Computed properties of Rh3As2 (P-3m1)

This crystal was derived from Ru3P2 (P-3m1) by replacing P by As, then replacing Ru by Rh.

Our DFT code relaxed the cell in PBEsol, with our DFT code's soft PAW datasets, plane waves to 420 eV, Gaussian smearing of 0.1 eV. A copy was also relaxed with the hybrid HSE06 (our DFT code), the machine-learned potential SevenNet-0 and r2SCAN (VASP).

Computing times, on virtual CPUs of a shared AMD EPYC server
Method | k-points | One run
PBEsol (our DFT code) | 10×10×7 | 30 s on 1 CPU
rMS-RPBEl (VASP) | 10×10×7 | not given
r2SCAN (VASP) | 10×10×7 | not given
HSE06 (our DFT code) | 8×8×6 | 37 s on 4 CPUs
RPA@r2SCAN (VASP) | n/a | not given
SevenNet-0 | n/a | under 1 s on 1 CPU
PBEsol+DMFT (w2dynamics) | 14×14×10 | not given
One run is the wall time to compute the 5-atom cell from scratch, at fixed geometry with those k-points, plus any analysis of its bands, orbitals and charges, which differs between methods. The RPA's time for a cell covers about twenty starts of its program, on the primitive cell and several k-meshes, which count as one run. DMFT's k-points and times are for primitive cells, which can have fewer atoms, and one run covers its bands and all the iterations of its loop.

A machine-learned potential finds that this structure, once disturbed, distorts and gains at least 72 meV per atom. HSE06 tends to make a metal's bands too wide and its moments too large, so a GGA is often nearer to measurement. The density of states is a broadened average over interpolated bands, and can be 20% or more from the value at the Fermi level itself.

The crystal is trigonal (P-3m1). Its primitive cell in POSCAR format:
Rh3As2
1.0
4.0193 0 0
-2.0097 3.4808 0
0 0 5.4674
As Rh
2 3
Direct
0.3333 0.6667 0.7809
0.6667 0.3333 0.2191
0 0 0
0.3333 0.6667 0.3342
0.6667 0.3333 0.6658

Property | Method and value
Formation energy (eV/atom) | PBEsol gives −0.313, HSE06 gives −0.511, SevenNet-0 gives −0.384, r2SCAN gives −0.350
Volume per atom (Å³) | PBEsol gives 15.30, HSE06 gives 15.29, SevenNet-0 gives 15.98, r2SCAN gives 15.69
Density of states at E_F (states/eV per atom) | PBEsol gives 1.06, HSE06 gives 0.80, r2SCAN gives 1.03
Highest phonon at Γ (cm⁻¹) | PBEsol gives 249, HSE06 gives 247, SevenNet-0 gives 220, r2SCAN gives 245

It has no band gap in PBEsol, and the states at the Fermi level are mainly Rh d and As p. It has none in HSE06 either. Dynamical mean-field theory (PBEsol+DMFT in w2dynamics; U = 4.5 eV and J = 0.67 eV on Rh d; a static U of 2 eV on As p) describes the paramagnet at 600 K. Such results depend on U and J, and some true Mott insulators stay metals. The paramagnet is a Fermi liquid. It has a mass enhancement of 1.2 and no large unscreened d moment.

At 0 K, PBEsol finds it unstable against strain. The RPA's numerical error is about 5 meV per atom in a crystal with a clear gap and 15 in one without, or at times three times that, so it doesn't resolve smaller differences. In RPA@r2SCAN (VASP), at the PBEsol geometry and so with some strain energy, this crystal's formation energy from the elements is −0.283 eV/atom.